Relaxed structures: MgTaN2

Films of MgTaN2 with (110) faces were cut to different thicknesses. Each has the bulk's composition, and bare surfaces. Indices refer to the conventional cell of the ordered crystal (P4/mmm). On the cubic axes of the simpler crystal in which Mg and Ta aren't told apart, (110) is of the type {100}. The in-plane lattice was held at the bulk's, and all atoms relaxed.

MgTaN2 (P4/mmm), relaxed in r2SCAN (VASP):
{"group": "P4/mmm", "cell": {"a": 3.091, "c": 4.256}, "sites": [["Mg", "1a", 0, 0, 0], ["N", "1b", 0, 0, 0.5], ["N", "1c", 0.5, 0.5, 0], ["Ta", "1d", 0.5, 0.5, 0.5]]}

MgTaN2 (P4/mmm), relaxed in PBEsol (VASP):
{"group": "P4/mmm", "cell": {"a": 3.077, "c": 4.254}, "sites": [["Mg", "1a", 0, 0, 0], ["N", "1b", 0, 0, 0.5], ["N", "1c", 0.5, 0.5, 0], ["Ta", "1d", 0.5, 0.5, 0.5]]}

The (110) surface of MgTaN2 (P4/mmm), 4.4 Å film, relaxed in r2SCAN (VASP):
8
Lattice="4.2556 0 0 0 4.371 0 0 0 15.176" pbc="T T F"
N 0 0 6.424
Mg 0 2.185 6.421
N 2.128 2.185 6.471
Ta 2.128 0 6.643
Ta 2.128 2.185 8.533
N 2.128 0 8.705
Mg 0 0 8.755
N 0 2.185 8.752

The (110) surface of MgTaN2 (P4/mmm), 4.4 Å film, relaxed in PBEsol (VASP):
8
Lattice="4.2543 0 0 0 4.352 0 0 0 15.176" pbc="T T F"
N 0 0 6.424
Mg 0 2.176 6.429
N 2.127 2.176 6.474
Ta 2.127 0 6.646
Ta 2.127 2.176 8.53
Mg 0 0 8.747
N 2.127 0 8.702
N 0 2.176 8.752

The (110) surface of MgTaN2 (P4/mmm), 6.5 Å film, relaxed in r2SCAN (VASP):
12
Lattice="4.2556 0 0 0 4.371 0 0 0 17.3521" pbc="T T F"
N 2.128 2.185 6.448
N 0 0 6.463
Mg 0 2.185 6.461
Ta 2.128 0 6.638
Mg 0 0 8.676
N 2.128 0 8.676
N 0 2.185 8.676
Ta 2.128 2.185 8.676
Ta 2.128 0 10.714
N 0 0 10.889
Mg 0 2.185 10.891
N 2.128 2.185 10.904

The (110) surface of MgTaN2 (P4/mmm), 6.5 Å film, relaxed in PBEsol (VASP):
12
Lattice="4.2543 0 0 0 4.352 0 0 0 17.3521" pbc="T T F"
N 0 0 6.464
Mg 0 2.176 6.467
N 2.127 2.176 6.457
Ta 2.127 0 6.646
Mg 0 0 8.676
N 2.127 0 8.676
N 0 2.176 8.676
Ta 2.127 2.176 8.676
Ta 2.127 0 10.706
N 0 0 10.888
Mg 0 2.176 10.886
N 2.127 2.176 10.895

The (110) surface of MgTaN2 (P4/mmm), 8.7 Å film, relaxed in r2SCAN (VASP):
16
Lattice="4.2556 0 0 0 4.371 0 0 0 19.5281" pbc="T T F"
N 0 0 6.424
Mg 0 2.185 6.429
N 2.128 2.185 6.436
Ta 2.128 0 6.61
N 0 2.185 8.647
Ta 2.128 2.185 8.596
Mg 0 0 8.701
N 2.128 0 8.671
Mg 0 2.185 10.827
N 0 0 10.881
Ta 2.128 0 10.932
N 2.128 2.185 10.857
Ta 2.128 2.185 12.919
Mg 0 0 13.099
N 2.128 0 13.092
N 0 2.185 13.104

The (110) surface of MgTaN2 (P4/mmm), 8.7 Å film, relaxed in PBEsol (VASP):
16
Lattice="4.2543 0 0 0 4.352 0 0 0 19.5281" pbc="T T F"
N 0 0 6.433
Mg 0 2.176 6.442
N 2.127 2.176 6.449
Ta 2.127 0 6.624
Ta 2.127 2.176 8.611
Mg 0 0 8.701
N 2.127 0 8.678
N 0 2.176 8.652
Mg 0 2.176 10.827
N 0 0 10.876
Ta 2.127 0 10.917
N 2.127 2.176 10.85
Ta 2.127 2.176 12.904
Mg 0 0 13.086
N 2.127 0 13.079
N 0 2.176 13.095

The (110) surface of MgTaN2 (P4/mmm), 10.9 Å film, relaxed in r2SCAN (VASP):
20
Lattice="4.2556 0 0 0 4.371 0 0 0 21.7041" pbc="T T F"
N 0 0 6.448
Mg 0 2.185 6.425
N 2.128 2.185 6.426
Ta 2.128 0 6.63
Ta 2.128 2.185 8.616
Mg 0 0 8.692
N 2.128 0 8.674
N 0 2.185 8.656
N 0 0 10.852
Ta 2.128 0 10.852
Mg 0 2.185 10.852
N 2.128 2.185 10.852
Mg 0 0 13.012
N 2.128 0 13.03
N 0 2.185 13.048
Ta 2.128 2.185 13.088
Ta 2.128 0 15.074
N 0 0 15.256
Mg 0 2.185 15.279
N 2.128 2.185 15.278

The (110) surface of MgTaN2 (P4/mmm), 10.9 Å film, relaxed in PBEsol (VASP):
20
Lattice="4.2543 0 0 0 4.352 0 0 0 21.7041" pbc="T T F"
Mg 0 2.176 6.441
N 2.127 2.176 6.444
N 0 0 6.457
Ta 2.127 0 6.645
Ta 2.127 2.176 8.635
Mg 0 0 8.695
N 2.127 0 8.681
N 0 2.176 8.664
N 0 0 10.852
Ta 2.127 0 10.852
Mg 0 2.176 10.852
N 2.127 2.176 10.852
Mg 0 0 13.009
N 2.127 0 13.023
N 0 2.176 13.04
Ta 2.127 2.176 13.069
Ta 2.127 0 15.059
N 0 0 15.247
Mg 0 2.176 15.263
N 2.127 2.176 15.26
